Relaxed structures: TaCo4Cu

One point defect at a time was put into TaCo4Cu: Co vacancy; Cu-on-Co antisite. The perfect cell has 24 atoms. Its lattice was held, and the atoms relaxed.

A neutral Co vacancy in TaCo4Cu (F-43m), 24-atom cell, spin-polarized, relaxed in r2SCAN:
{"group": "R3m", "cell": {"a": 9.356, "c": 11.458}, "sites": [["Co", "9b", 0.0822, 0.1645, 0.5204], ["Co", "9b", 0.1628, 0.0814, 0.2223], ["Co", "9b", 0.1669, 0.3338, 0.7112], ["Co", "18c", 0.0828, 0.4159, 0.5447], ["Cu", "3a", 0, 0, 0.7526], ["Cu", "9b", 0.0059, 0.5029, 0.7507], ["Ta", "3a", 0, 0, 0.0034], ["Ta", "9b", 0.1725, 0.3451, 0.3287]]}

A neutral Co vacancy in TaCo4Cu (F-43m), 24-atom cell, spin-polarized, relaxed in PBEsol:
{"group": "R3m", "cell": {"a": 9.215, "c": 11.286}, "sites": [["Co", "9b", 0.001, 0.5005, 0.3759], ["Co", "9b", 0.0817, 0.1633, 0.5325], ["Co", "9b", 0.1649, 0.0825, 0.2165], ["Co", "18c", 0.0009, 0.2511, 0.8755], ["Cu", "3a", 0, 0, 0.7507], ["Cu", "9b", 0.0015, 0.5007, 0.7499], ["Ta", "3a", 0, 0, 0.0009], ["Ta", "9b", 0.1683, 0.3365, 0.3319]]}

A neutral Cu-on-Co antisite in TaCo4Cu (F-43m), 24-atom cell, spin-polarized, relaxed in r2SCAN:
{"group": "R3m", "cell": {"a": 9.356, "c": 11.458}, "sites": [["Co", "9b", 0.0836, 0.1671, 0.5453], ["Co", "9b", 0.1654, 0.0827, 0.2075], ["Co", "9b", 0.1686, 0.3372, 0.7078], ["Co", "18c", 0.0003, 0.2507, 0.8741], ["Cu", "3a", 0, 0, 0.3778], ["Cu", "3a", 0, 0, 0.7502], ["Cu", "9b", 0.1669, 0.3338, 0.0831], ["Ta", "3a", 0, 0, 0.9971], ["Ta", "9b", 0.0003, 0.5001, 0.9997]]}

A neutral Cu-on-Co antisite in TaCo4Cu (F-43m), 24-atom cell, spin-polarized, relaxed in PBEsol:
{"group": "R3m", "cell": {"a": 9.215, "c": 11.286}, "sites": [["Co", "9b", 0.0828, 0.1655, 0.5462], ["Co", "9b", 0.1673, 0.0836, 0.207], ["Co", "9b", 0.1685, 0.337, 0.7089], ["Co", "18c", 0.0007, 0.2503, 0.8736], ["Cu", "3a", 0, 0, 0.3772], ["Cu", "3a", 0, 0, 0.7516], ["Cu", "9b", 0.1669, 0.3338, 0.0827], ["Ta", "3a", 0, 0, 0.9994], ["Ta", "9b", 0.1683, 0.3366, 0.3321]]}
